HfTiRu (Cmcm)

This crystal was built from Nb2Ru (I4/mmm) by replacing Nb by Hf, then replacing 50% of the Hf by Ti in an ordered pattern.

How was it computed?
r2SCAN: meta-GGA DFT (VASP), gave the structure
PBEsol: plane-wave DFT (VASP), relaxed for itself
MACE-MPA-0: machine-learned potential, relaxed for itself
WC: all-electron DFT with the Wu-Cohen GGA (FLEUR), at the r2SCAN geometry

Computing times, on virtual CPUs of a shared Intel Xeon server
Method | k-points | One run
r2SCAN (VASP) | 8×8×8 | not given
r2SCAN (GPAW) | 8×8×8 | 3.5 min on 8 CPUs
PBEsol (VASP) | 8×8×8 | not given
WC (FLEUR) | 8×8×8 | not given
LAK (VASP) | 8×8×8 | not given
MS0 (VASP) | 8×8×8 | not given
MACE-MPA-0 | n/a | under 1 s on 1 CPU
PBEsol+DMFT (w2dynamics) | 8×8×8 | not given
One run is the wall time to compute the 6-atom cell from scratch, at fixed geometry with those k-points, plus any analysis of its bands, orbitals and charges, which differs between methods. DMFT's k-points and times are for primitive cells, which can have fewer atoms, and one run covers its bands and all the iterations of its loop.

The density of states is a broadened average over interpolated bands, and can be 20% or more from the value at the Fermi level itself. The k-mesh alone can make changes of about 3% in the density of states, so its trend here is hardly resolved.

Where are the atoms?
{"space_group": "Cmcm (No. 63)", "abc_angstrom": [4.464, 10.087, 4.487], "angles": [90, 90, 90], "sites": [["Ti", "4c", 0, 0.405, 0.25], ["Hf", "4c", 0, 0.0972, 0.25], ["Ru", "4c", 0, 0.2487, 0.75]]}

What is known of its stability?
At 0 K, MACE-MPA-0 finds no imaginary vibration in a supercell of 48 atoms. Its r2SCAN energy of mixing from Hf2Ru and Ti2Ru in the I4/mmm structure is +29 meV/atom.

What does the calculation predict?
Property | r2SCAN | PBEsol | MACE-MPA-0 | WC
Formation energy (eV/atom) | −0.520 | −0.463 | −0.476 | n/a
Volume per atom (Å³) | 16.84 | 16.38 | 16.92 | n/a
Bulk modulus (GPa) | n/a | n/a | 157 | n/a
Density of states within 0.4 eV of E_F (states/eV per atom) | 0.94 | 0.98 | n/a | 1.02

It has no band gap in r2SCAN, and the states at the Fermi level are mainly Ti d and Hf d. Dynamical mean-field theory (PBEsol+DMFT in w2dynamics; U = 4.7 eV and J = 0.62 eV on Ru d; U = 3.7 eV and J = 0.57 eV on Ti d) describes the paramagnet at 600 K. Such results depend on U and J. The paramagnet is a Fermi liquid. It has a mass enhancement of 1.1 and no large unscreened d moment.